Cs2PtH3F3 (Fmm2)

This crystal was derived from Cs2PtF6 (Fm-3m) by replacing 50% of the F by Cl in an ordered pattern, then replacing Cl by H.

How was it computed?
We optimised the atoms and lattice with plane-wave r2SCAN in our DFT code, keeping the symmetry. We then ran the hybrid PBE0 (VASP) on the result. For comparison we relaxed it with PBEsol (our DFT code).

Computing times, on virtual CPUs of a shared Intel Xeon (Granite Rapids) server
Method | k-points | One run
r2SCAN (our DFT code) | 5×5×5 | 83 s on 1 CPU
r2SCAN (VASP) | 5×5×5 | not given
PBEsol (our DFT code) | 5×5×5 | 44 s on 1 CPU
r2SCAN+D3(BJ)+SOC (our DFT code) | 5×5×5 | 4.9 min on 1 CPU
PBE0 (VASP) | 3×3×3 | not given
One run is the wall time to compute the 9-atom cell from scratch, at fixed geometry with those k-points, plus any analysis of its bands, orbitals and charges, which differs between methods.

The PBE0 k-mesh misses a band edge, which was reached by a step of 0.10 eV along the r2SCAN bands. Spin-orbit coupling is left out of the properties listed below, though the crystal holds Pt.

Where are the atoms?
The crystal is orthorhombic (Fmm2). Its primitive cell in JSON:
{"lattice_angstrom": [[4.4537, 4.6435, 0.0], [4.4537, 0.0, -4.2317], [0.0, 4.6435, -4.2317]], "species": ["F", "F", "F", "H", "H", "H", "Cs", "Cs", "Pt"], "fractional": [[0.79, 0.2182, 0.7818], [0.2182, 0.79, 0.21], [0.7733, 0.7733, 0.2267], [0.2061, 0.8156, 0.7939], [0.8156, 0.2061, 0.1844], [0.1819, 0.1819, 0.8181], [0.2528, 0.2528, 0.2472], [0.7528, 0.7528, 0.7472], [0.0091, 0.0091, 0.9909]]}

What does the calculation predict?
Property | Method and value
Band gap (eV) | r2SCAN gives 3.02, PBE0 gives 4.68, PBEsol gives 2.51
Formation energy (eV/atom) | r2SCAN gives −1.470, PBEsol gives −1.343
Volume per atom (Å³) | r2SCAN gives 19.45, PBEsol gives 18.84
Mean static permittivity | PBEsol gives 6.5

In r2SCAN the gap is indirect; the conduction edge is mainly Pt d and F p.

What is known of its stability?
At 0 K, PBEsol finds no imaginary vibration at the zone centre.